Relaxed structures: Zr2Co21B6

One point defect at a time was put into Zr2Co21B6: Co vacancy (12-fold site); B interstitial; O interstitial. The perfect cell has 29 atoms. Its lattice was held, and the atoms relaxed.

A neutral Co vacancy (12-fold site) in Zr2Co21B6 (Fm-3m), 29-atom cell, spin-polarized, relaxed in PBE (VASP):
{"group": "Fm-3m", "cell": {"a": 10.56}, "sites": [["B", "24e", 0, 0, 0.273], ["Co", "32f", 0.1142, 0.1142, 0.3858], ["Co", "48h", 0, 0.1685, 0.1685], ["Zr", "8c", 0.25, 0.25, 0.25]]}

A neutral B interstitial in Zr2Co21B6 (Fm-3m), 29-atom cell, spin-polarized, relaxed in PBE (VASP):
{"group": "Fm-3m", "cell": {"a": 10.56}, "sites": [["B", "4b", 0, 0, 0.5], ["B", "24e", 0, 0, 0.2683], ["Co", "4a", 0, 0, 0], ["Co", "32f", 0.1145, 0.1145, 0.3855], ["Co", "48h", 0, 0.1691, 0.1691], ["Zr", "8c", 0.25, 0.25, 0.25]]}

A neutral O interstitial in Zr2Co21B6 (Fm-3m), 29-atom cell, spin-polarized, relaxed in PBE (VASP):
30
Lattice="0 5.28 5.28 5.28 0 5.28 5.28 5.28 0" pbc="T T T"
Co 0.005 0.007 0.006
Co 0.017 1.803 1.793
Co 3.489 5.275 1.793
Zr 2.652 2.64 2.618
B 5.291 5.281 2.687
Co 0.016 3.492 3.482
Co 1.8 5.276 3.482
Co 6.529 4.043 4.039
Co 4.075 4.06 4.061
Co 4.077 6.495 4.071
Co 6.512 6.497 4.061
O 5.371 5.201 5.128
Co 3.493 1.799 5.264
B 5.291 2.716 5.276
Co 1.803 3.489 5.266
B 2.779 5.282 5.277
B 7.856 5.282 5.276
Co 1.812 7.07 5.265
B 5.291 7.793 5.277
Co 3.502 8.761 5.265
Co 4.069 4.067 6.496
Co 6.501 4.071 6.483
Co 4.059 6.514 6.51
Co 6.505 6.504 6.496
Co 1.815 5.275 7.064
Co 5.297 8.758 7.064
B 5.29 5.282 7.77
Zr 7.953 7.899 7.889
Co 3.504 5.276 8.754
Co 5.296 7.068 8.754
